Relaxed structures: Ca2CrN3

Films of Ca2CrN3 with (100) faces were cut to different thicknesses. Each has the bulk's composition, and bare surfaces. The in-plane lattice was held at the bulk's, and all atoms relaxed.

Ca2CrN3 (P-1), relaxed in HSE06:
{"group": "P-1", "cell": {"a": 5.541, "b": 5.689, "c": 6.29, "alpha": 72.6, "beta": 67.75, "gamma": 63.64}, "sites": [["Ca", "2i", 0.0888, 0.1861, 0.1746], ["Ca", "2i", 0.3424, 0.5527, 0.3016], ["Cr", "2i", 0.3553, 0.0585, 0.6879], ["N", "2i", 0.1096, 0.3632, 0.7452], ["N", "2i", 0.311, 0.9005, 0.492], ["N", "2i", 0.4061, 0.8302, 0.9228]]}

The (100) surface of Ca2CrN3 (P-1), 4.7 Å film, relaxed in HSE06:
12
Lattice="6.2896 -0.0021 0 -1.6991 5.4288 0 0 0 16.8707" pbc="T T F"
N 4.023 3.807 6.403
Ca -0.093 4.696 6.695
Cr 3.455 4.63 7.712
N 3.475 0.081 7.757
Ca 4.758 2.027 7.766
N 0.093 0.259 8.232
N 0.28 3.279 8.639
Ca 1.904 1.51 9.105
N 3.187 3.455 9.113
Cr 1.508 4.335 9.159
Ca -1.233 4.272 10.176
N 0.94 5.158 10.468

The (100) surface of Ca2CrN3 (P-1), 4.7 Å film, relaxed in PBEsol:
12
Lattice="6.2642 0 0 -1.6905 5.4019 0 0 0 16.8707" pbc="T T F"
N 4.037 3.792 6.384
Ca -0.082 4.677 6.701
Cr 3.447 4.613 7.707
N 3.457 0.095 7.77
Ca 4.74 2.022 7.75
N 0.115 0.264 8.237
N 0.258 3.257 8.633
Ca 1.897 1.499 9.121
N 3.18 3.427 9.101
Cr 1.499 4.31 9.163
Ca -1.236 4.247 10.17
N 0.91 5.131 10.487

The (100) surface of Ca2CrN3 (P-1), 4.7 Å film, relaxed in r2SCAN:
12
Lattice="6.3001 -0.0008 0 -1.7009 5.4383 0 0 0 16.8707" pbc="T T F"
N 4.043 3.804 6.387
Ca -0.085 4.698 6.683
Cr 3.465 4.637 7.704
N 3.479 0.086 7.759
Ca 4.769 2.03 7.766
N 0.103 0.262 8.23
N 0.271 3.283 8.641
Ca 1.906 1.514 9.105
N 3.195 3.458 9.112
Cr 1.509 4.345 9.166
Ca -1.242 4.285 10.188
N 0.93 5.178 10.484

The (100) surface of Ca2CrN3 (P-1), 9.4 Å film, relaxed in HSE06:
24
Lattice="6.2896 -0.0021 0 -1.6991 5.4288 0 0 0 21.5855" pbc="T T F"
N 3.813 3.176 6.744
Ca -0.237 4.049 6.75
N 1.726 5.202 7.451
Cr 3.399 4.44 7.702
N 0.083 0.165 7.881
Ca 2.038 1.643 8
N 0.323 3.28 8.932
Ca 4.885 1.723 9.12
Cr 1.493 4.496 9.114
N 3.113 3.643 9.35
N 2.791 0.375 10.148
Ca -1.244 4.692 10.335
Ca 1.99 2.385 11.25
N -0.345 1.273 11.437
N 3.923 3.432 12.235
Cr -0.747 2.581 12.472
Ca 2.15 5.352 12.465
N 0.423 3.797 12.653
Ca 0.407 0.005 13.585
N 2.362 1.484 13.704
Cr 3.637 2.635 13.883
N 5.309 1.873 14.134
Ca 0.983 3.028 14.835
N 3.223 3.899 14.842

The (100) surface of Ca2CrN3 (P-1), 9.4 Å film, relaxed in PBEsol:
24
Lattice="6.2642 0 0 -1.6905 5.4019 0 0 0 21.5855" pbc="T T F"
N 3.862 3.082 6.805
Ca -0.199 3.993 6.78
N 1.732 5.155 7.468
Cr 3.416 4.388 7.731
N 0.122 0.142 7.907
Ca 2.037 1.611 8.043
N 0.318 3.239 8.958
Ca 4.859 1.71 9.097
Cr 1.497 4.464 9.14
N 3.111 3.602 9.386
N 2.769 0.386 10.165
Ca -1.236 4.666 10.334
Ca 1.981 2.377 11.251
N -0.333 1.254 11.421
N 3.898 3.441 12.2
Cr -0.752 2.579 12.446
Ca 2.15 5.333 12.489
N 0.427 3.804 12.628
Ca 0.399 0.03 13.542
N 2.314 1.499 13.679
Cr 3.594 2.655 13.855
N 5.277 1.887 14.118
Ca 0.944 3.05 14.806
N 3.148 3.961 14.78

The (100) surface of Ca2CrN3 (P-1), 9.4 Å film, relaxed in r2SCAN:
24
Lattice="6.3001 -0.0008 0 -1.7009 5.4383 0 0 0 21.5855" pbc="T T F"
Ca -0.217 4.029 6.746
N 3.857 3.126 6.774
N 1.734 5.194 7.445
Cr 3.424 4.429 7.706
N 0.105 0.153 7.884
Ca 2.048 1.63 8.01
N 0.326 3.269 8.946
Ca 4.89 1.725 9.1
Cr 1.502 4.499 9.119
N 3.125 3.645 9.369
N 2.793 0.389 10.148
Ca -1.24 4.7 10.338
Ca 1.989 2.39 11.247
N -0.344 1.263 11.438
N 3.924 3.444 12.216
Cr -0.754 2.59 12.467
Ca 2.158 5.364 12.485
N 0.422 3.821 12.639
Ca 0.402 0.022 13.575
N 2.345 1.498 13.701
Cr 3.625 2.66 13.88
N 5.314 1.895 14.141
Ca 0.965 3.061 14.84
N 3.192 3.963 14.812

The (100) surface of Ca2CrN3 (P-1), 14.1 Å film, relaxed in HSE06:
36
Lattice="6.2896 -0.0021 0 -1.6991 5.4288 0 0 0 26.3003" pbc="T T F"
Ca -0.246 4.098 6.711
N 3.821 3.178 6.779
N 1.721 5.24 7.431
Cr 3.392 4.466 7.703
N 0.066 0.199 7.836
Ca 1.998 1.668 7.998
N 0.307 3.323 8.874
Ca 4.848 1.784 9.004
Cr 1.465 4.531 9.086
N 3.087 3.705 9.373
N 2.724 0.404 10.12
Ca -1.259 4.736 10.359
N 5.835 1.404 11.247
Ca 1.966 2.396 11.242
N 3.928 3.526 12.294
Ca 2.211 5.359 12.334
Cr -0.774 2.564 12.441
N 0.437 3.708 12.689
N 2.381 1.479 13.611
Cr 3.592 2.622 13.86
N 5.18 1.659 14.006
Ca -1.092 5.257 13.966
Ca 0.852 2.791 15.058
N 3.272 3.78 15.053
Ca 4.077 0.451 15.941
N 0.094 4.783 16.18
N -0.269 1.481 16.927
Cr 1.353 0.655 17.214
Ca 4.259 3.401 17.296
N 2.511 1.863 17.426
Ca 0.82 3.518 18.303
N 2.752 4.987 18.464
Cr 5.716 0.718 18.598
N -0.602 5.376 18.869
N 5.287 2.006 19.522
Ca 3.064 1.088 19.59

The (100) surface of Ca2CrN3 (P-1), 14.1 Å film, relaxed in PBEsol:
36
Lattice="6.2642 0 0 -1.6905 5.4019 0 0 0 26.3003" pbc="T T F"
N 3.869 3.094 6.845
Ca -0.203 4.042 6.759
N 1.735 5.193 7.47
Cr 3.414 4.412 7.751
N 0.113 0.172 7.886
Ca 2.006 1.635 8.061
N 0.306 3.277 8.913
Ca 4.835 1.758 9.01
Cr 1.475 4.491 9.132
N 3.093 3.652 9.425
N 2.712 0.402 10.163
Ca -1.243 4.699 10.381
N 5.827 1.381 11.233
Ca 1.975 2.379 11.266
N 3.918 3.528 12.296
Ca 2.207 5.332 12.348
Cr -0.762 2.545 12.437
N 0.462 3.695 12.695
N 2.347 1.467 13.606
Cr 3.571 2.617 13.864
N 5.155 1.635 14.004
Ca -1.089 5.232 13.952
Ca 0.834 2.783 15.035
N 3.246 3.781 15.067
Ca 4.051 0.464 15.919
N 0.097 4.76 16.138
N -0.285 1.51 16.875
Cr 1.333 0.672 17.168
Ca 4.237 3.405 17.29
N 2.502 1.886 17.387
Ca 0.802 3.528 18.24
N 2.696 4.99 18.414
Cr 5.658 0.75 18.549
N -0.618 5.371 18.831
Ca 3.011 1.12 19.541
N 5.203 2.069 19.455

The (100) surface of Ca2CrN3 (P-1), 14.1 Å film, relaxed in r2SCAN:
36
Lattice="6.3001 -0.0008 0 -1.7009 5.4383 0 0 0 26.3003" pbc="T T F"
Ca -0.224 4.081 6.707
N 3.86 3.14 6.797
N 1.734 5.237 7.429
Cr 3.419 4.457 7.707
N 0.092 0.187 7.843
Ca 2.013 1.657 8.009
N 0.312 3.312 8.882
Ca 4.862 1.779 8.992
Cr 1.477 4.531 9.093
N 3.103 3.7 9.391
N 2.732 0.409 10.128
Ca -1.251 4.737 10.366
N 5.852 1.393 11.236
Ca 1.976 2.397 11.243
N 3.936 3.539 12.29
Ca 2.217 5.368 12.335
Cr -0.77 2.564 12.436
N 0.45 3.72 12.689
N 2.373 1.477 13.612
Cr 3.593 2.632 13.864
N 5.188 1.657 14.01
Ca -1.094 5.267 13.965
Ca 0.848 2.8 15.057
N 3.272 3.803 15.064
Ca 4.075 0.459 15.934
N 0.092 4.787 16.172
N -0.28 1.496 16.909
Cr 1.347 0.665 17.207
Ca 4.262 3.416 17.309
N 2.512 1.885 17.418
Ca 0.811 3.539 18.291
N 2.732 5.009 18.457
Cr 5.705 0.738 18.594
N -0.611 5.398 18.872
N 5.264 2.055 19.503
Ca 3.047 1.115 19.593
